Crystal record: NdNiGe (Pnma)

The starting structure is Materials Project mp-1210049.

Method
VASP relaxed the atoms and the lattice in PBE, with PBE PAW potentials (Ni_pv, Ge_d, Nd_3), a 520 eV cutoff, Gaussian smearing of 0.1 eV and 4×6×4 k-points along the computed cell's own vectors. The spins are collinear and spin–orbit coupling is left out, so no moment has an orbital part. An atom's moment is the part within a sphere round it, so the atoms' moments needn't add up to the cell's.

Computing times, on virtual CPUs of a shared Intel Xeon server
Method | k-points | Work | Runs | Total CPU time
PBE (VASP) | 4×6×4 | 1 cell of 12 atoms, relaxed | 6 | 11 h
A total includes any relaxation, mostly from another method's geometry, and further runs for band edges, spin states, other properties or references, whose cells and meshes can differ.

The 4f electrons of Nd are frozen in the core, as in Nd³⁺, so no computed moment includes theirs. By Hund's rules the free ion has 3.27 μB, from spin and orbit together, and a crystal's field can lower that. The PBE formation energy is against the pure elements, each relaxed by the same method, and has no fitted corrections. In a test on known compounds, such values lay typically 0.05 eV per atom from measured enthalpies, and over 0.18 in one case of ten. It doesn't show whether the crystal is stable against other compounds.

Structure
The crystal is orthorhombic, Pnma (No. 62), with a = 7.243 Å, b = 4.353 Å, c = 7.314 Å. These and the sites are of the conventional cell, and the computed one has 12 atoms.

Element | Site | Position | Spin moment in PBE, without the 4f electrons of Nd (μB)
Ni | 4c | 0.1875, 1/4, 0.9194 | 0.00
Ge | 4c | 0.1913, 3/4, 0.0896 | 0.00
Nd | 4c | 0.4866, 1/4, 0.2022 | 0.00

Results
Net spin moment of the 12-atom cell, without the 4f electrons of Nd: PBE gives 0.00 μB
Formation energy: PBE gives −0.701 eV/atom
Volume: PBE gives 19.21 Å³ per atom

In PBE the state given has no atom with a moment of 0.1 μB or more, and no gap or one of under 0.1 eV. Its spins started with sizes of 1.5 μB on Ni. The crystal was first relaxed from a start with parallel spins, and two other patterns of signs were then tried at that geometry. Both ended with much the same moments as the first. An order that wasn't tried may lie lower. The relaxation kept the symmetry of the atoms and their starting spins. Any distortions of under 0.02 Å were then averaged out.